Relaxed structures: ScSnF5

One point defect at a time was put into ScSnF5: F vacancy (next to 1 Sc and 1 Sn); Sn vacancy; Sc interstitial. The perfect cell has 28 atoms. Its lattice was held, and the atoms relaxed.

ScSnF5 (C2/c), relaxed in PBEsol:
{"group": "C2/c", "cell": {"a": 8.933, "b": 7.079, "c": 7.923, "beta": 111.26}, "sites": [["F", "4e", 0, 0.0652, 0.75], ["F", "8f", 0.0336, 0.2778, 0.0769], ["F", "8f", 0.2343, 0.0463, 0.5898], ["Sc", "4a", 0, 0, 0], ["Sn", "4e", 0, 0.4994, 0.75]]}

A neutral F vacancy (next to 1 Sc and 1 Sn) in ScSnF5 (C2/c), 28-atom cell, spin-polarized, relaxed in PBEsol:
27
Lattice="0 -7.0789 0 1.5232 3.5395 7.3989 -8.9326 0 -0.0851" pbc="T T T"
Sc -8.927 0.004 -0.073
Sc -4.456 -3.591 -0.037
F -4.387 -5.553 0.561
F 0.08 -1.927 0.597
F -2.628 -3.261 0.695
F -7.108 0.323 0.653
Sn -0.702 -3.505 1.806
F -5.223 -3.096 1.786
Sn -5.227 -0.091 1.826
F -0.789 0.485 1.827
F -6.025 -5.506 3.043
F -7.727 -2.987 3.018
F -1.544 -1.953 3.098
F -3.362 0.298 3.057
Sc -5.968 -3.601 3.604
Sc -1.492 0.008 3.674
F -1.478 1.98 4.228
F -4.164 -3.548 4.337
F 0.338 -0.242 4.354
Sn -6.526 -0.348 5.2
F -6.658 -3.905 5.467
F -2.179 -0.493 5.53
Sn -2.178 -3.531 5.569
F -7.494 -1.581 6.741
F -4.736 -0.39 6.668
F -0.295 3.182 6.718
F -3.003 1.929 6.801

A neutral Sn vacancy in ScSnF5 (C2/c), 28-atom cell, relaxed in PBEsol:
27
Lattice="0 -7.0789 0 1.5232 3.5395 7.3989 -8.9326 0 -0.0851" pbc="T T T"
F -4.628 -5.486 0.012
Sc -4.5 -3.492 -0.015
F -7.1 -0.235 0.196
F -2.75 -3.389 0.73
F -5.227 -3.405 1.883
F -0.366 0.36 1.907
Sn -0.819 -3.804 2.112
F -7.699 -3.532 2.675
F -3.103 0.163 2.857
F -1.195 -2.008 3.279
Sc -1.455 -0.009 3.629
Sc -5.997 -3.518 3.734
F -1.234 -5.05 3.886
F -6.047 -1.421 4.207
F -6.142 1.443 4.192
F -4.326 -3.576 4.658
F 0.494 -0.107 4.713
F -7.283 -3.504 5.257
F -2.174 -0.257 5.51
Sn -6.67 0.002 5.474
Sn -2.284 -3.355 5.973
F -4.912 0.027 6.367
F -7.215 -1.415 6.82
F -7.346 1.348 6.803
F -3.018 2.007 6.982
Sc -7.37 -3.546 7.247
F -0.448 3.407 7.194

A neutral Sc interstitial in ScSnF5 (C2/c), 28-atom cell, spin-polarized, relaxed in PBEsol:
29
Lattice="0 -7.0789 0 1.5232 3.5395 7.3989 -8.9326 0 -0.0851" pbc="T T T"
F -3.91 -5.478 0.108
Sc -4.091 -3.543 0.149
F -8.643 -1.435 0.843
F -2.296 -3.206 0.859
F -0.992 -6.253 1.578
Sn -0.303 -3.383 1.794
F -4.799 -3.402 2.002
Sn -6.617 -0.189 2.706
F -6.827 -5.032 2.819
F -3.311 -0.067 2.964
F -1.238 -1.79 3.162
F -7.126 -2.415 3.298
Sc -1.38 0.165 3.437
Sc -5.734 -3.727 3.78
F -1.599 -5.035 4.058
F 0.476 0.178 4.162
F -4.49 1.864 4.465
F -4.565 -2.206 4.551
Sc -4.368 -0.173 4.681
F -2.274 -0.219 5.361
F -6.679 -4.169 5.513
Sn -2.123 -3.549 5.737
F 0.459 -1.916 6.106
Sn -7.031 -0.24 6.108
F -0.349 2.731 6.602
F -4.455 -0.075 6.731
F -2.811 1.956 7.029
Sc 1.313 -3.408 7.203
F -6.178 -2.076 7.179
